Relaxed structures: Sr3As4

Films of Sr3As4 with (010) faces were cut to different thicknesses. Each has the bulk's composition, and bare surfaces. The in-plane lattice was held at the bulk's, and all atoms relaxed.

Sr3As4 (Fdd2), relaxed in PBEsol (Quantum ESPRESSO):
{"group": "Fdd2", "cell": {"a": 14.718, "b": 17.767, "c": 5.933}, "sites": [["As", "16b", 0.0841, 0.1697, 0.7695], ["As", "16b", 0.0869, 0.0027, 0.2467], ["Sr", "8a", 0, 0, 0.7472], ["Sr", "16b", 0.0026, 0.3333, 0.7755]]}

The (010) surface of Sr3As4 (Fdd2), 4.4 Å film, relaxed in PBEsol (Quantum ESPRESSO):
7
Lattice="5.9324 0 0 -2.9662 7.3589 0 0 0 15.9612" pbc="T T F"
Sr 1.411 7.098 6.62
As -1.542 6.138 6.657
As -0.11 2.465 7.664
Sr 2.969 3.679 7.981
As -0.11 4.894 8.298
Sr 1.411 0.261 9.341
As 4.39 1.221 9.304

The (010) surface of Sr3As4 (Fdd2), 8.9 Å film, relaxed in PBEsol (Quantum ESPRESSO):
14
Lattice="5.9324 0 0 -2.9662 7.3589 0 0 0 20.4072" pbc="T T F"
As -1.556 6.19 6.567
Sr 1.425 7.193 6.607
As -0.026 2.405 7.763
As -0.045 4.913 8.045
Sr 2.97 3.784 8.108
As 4.326 1.269 9.342
Sr 1.326 0.001 9.476
Sr -0.157 3.681 10.931
As 2.843 4.949 11.065
Sr 4.453 0.105 12.299
As 1.438 1.234 12.362
As -1.509 6.085 12.644
As -0.073 2.511 13.84
Sr 2.908 3.513 13.8

The (010) surface of Sr3As4 (Fdd2), 13.3 Å film, relaxed in PBEsol (Quantum ESPRESSO):
21
Lattice="5.9324 0 0 -2.9662 7.3589 0 0 0 24.8532" pbc="T T F"
As -1.536 6.146 6.567
Sr 1.445 7.148 6.615
As -0.023 2.366 7.767
Sr 2.983 3.738 8.091
As -0.029 4.872 8.052
As 4.346 1.216 9.36
Sr -1.617 7.346 9.465
Sr -0.198 3.611 10.93
As 2.812 4.93 11.015
Sr 4.442 0 12.427
As 1.483 1.284 12.375
As -1.483 6.075 12.478
As -0.154 2.429 13.838
Sr 2.769 3.747 13.923
Sr 1.349 0.013 15.388
As 1.38 6.143 15.494
As 2.937 2.487 16.801
Sr 0.017 3.621 16.763
As 2.943 4.993 17.087
Sr 4.411 0.211 18.239
As 1.43 1.213 18.287
